SrVAs2 (P21/c)

SrVAs2 was built from SrVN2 (P21/c) by replacing N by As.

How was it computed?
The geometry is from r2SCAN (VASP, 520 eV cutoff) under symmetry constraints. Values from PBEsol (VASP) and the machine-learned potential PET-OMat-S follow a separate relaxation.

Computing times, on virtual CPUs of a shared server
Method | k-points | One run
r2SCAN (VASP) | 5×4×5 | not given
r2SCAN (GPAW) | 5×4×5 | 65 min on 8 CPUs
PBEsol (VASP) | 5×4×5 | not given
PET-OMat-S | n/a | under 1 s on 1 CPU
One run is the wall time to compute the 16-atom cell from scratch, at fixed geometry with those k-points, plus any analysis of its bands, orbitals and charges, which differs between methods.

The cell's proportions changed by 36% as it relaxed. Bulk SrVAs2 was computed with parallel spins. At its relaxed geometry under PBEsol, one antiparallel start ends about 85 meV per magnetic atom higher, and no other order was tried.

Where are the atoms?
The crystal is monoclinic (P21/c). Its primitive cell in fractional coordinates:
a, b, c = 6.821, 8.843, 7.751 Å; α, β, γ = 90°, 109.81°, 90°
As 0.244 0.8834 0.0696
As 0.756 0.3834 0.4304
As 0.756 0.1166 0.9304
As 0.244 0.6166 0.5696
As 0.2399 0.2971 0.8908
As 0.7601 0.7971 0.6092
As 0.7601 0.7029 0.1092
As 0.2399 0.2029 0.3908
V 0.1224 0.3664 0.5767
V 0.8776 0.8664 0.9233
V 0.8776 0.6336 0.4233
V 0.1224 0.1336 0.0767
Sr 0.3263 0.9523 0.7042
Sr 0.6737 0.4523 0.7958
Sr 0.6737 0.0477 0.2958
Sr 0.3263 0.5477 0.2042

What is known of its stability?
At 0 K, PET-OMat-S finds no imaginary vibration in a supercell of 32 atoms.

What does the calculation predict?
Method | Band gap (eV) | Formation energy (eV/atom) | Spin moment per atom (μB) | Volume per atom (Å³)
r2SCAN | 0.03 | −0.806 | 0.25 | 27.49
PBEsol | 0.00 | −0.560 | 0.25 | 26.16
PET-OMat-S | n/a | −0.577 | n/a | 27.35

The r2SCAN gap is so narrow that the bands may be crossed or inverted.